Computed properties of Sn3GeCSi7 (Cm)

Sn3GeCSi7 was built from Sn3Ge2Si7 (Cm; itself made from Si by substitution) by replacing 50% of the Ge by C in an ordered pattern.

How was it computed?
VASP relaxed the cell in PBEsol, with PBE PAW potentials (C, Si, Ge_d, Sn_d), a 520 eV cutoff, Gaussian smearing of 0.1 eV. That geometry also served for r2SCAN (GPAW). A copy was also relaxed with the machine-learned potential PET-OMat-S.

Computing times, on virtual CPUs of a shared Intel Xeon server
Method | k-points | One run
PBEsol (VASP) | 8×8×3 | not given
r2SCAN (GPAW) | 8×8×3 | 5.5 min on 8 CPUs
MS-PBEl (VASP) | 8×8×3 | not given
PET-OMat-S | n/a | under 1 s on 1 CPU
One run is the wall time to compute the 12-atom cell from scratch, at fixed geometry with those k-points, plus any analysis of its bands, orbitals and charges, which differs between methods.

The formation energy's elemental references include diamond-cubic C. The density of states is a broadened average over interpolated bands, and can be 20% or more from the value at the Fermi level itself.

What does the calculation predict?
Method | Formation energy (eV/atom) | Volume per atom (Å³) | Bulk modulus (GPa) | Density of states within 0.4 eV of E_F (states/eV per atom)
PBEsol | 0.219 | 20.92 | n/a | 0.14
PET-OMat-S | 0.242 | 21.47 | 72 | n/a
r2SCAN | n/a | n/a | n/a | 0.10

It has no band gap in PBEsol, and the states at the Fermi level are mainly Sn p and Si p. The tight-binding model GFN1-xTB has no result, as it failed a test of convergence.

What is known of its stability?
At 0 K, PET-OMat-S finds no imaginary vibration in a supercell of 48 atoms. In PBEsol it is unstable against its elements.

Where are the atoms?
The crystal is monoclinic (Cm). Its primitive cell in POSCAR format:
Sn3GeCSi7
1.0
2.6585 -1.9326 5.76
2.6585 1.9326 5.76
-11.2028 0 0.1576
Si C Ge Sn
7 1 1 3
Direct
0.5018 0.5018 0.6427
0.968 0.968 0.7466
0.8285 0.8285 0.3138
0.3437 0.3437 0.4373
0.1587 0.1587 0.914
0.3165 0.3165 0.8524
0.6877 0.6877 0.6276
0.8299 0.8299 0.7802
0.1874 0.1874 0.5024
0.4779 0.4779 0.0863
0.0112 0.0112 0.2759
0.6888 0.6888 0.0709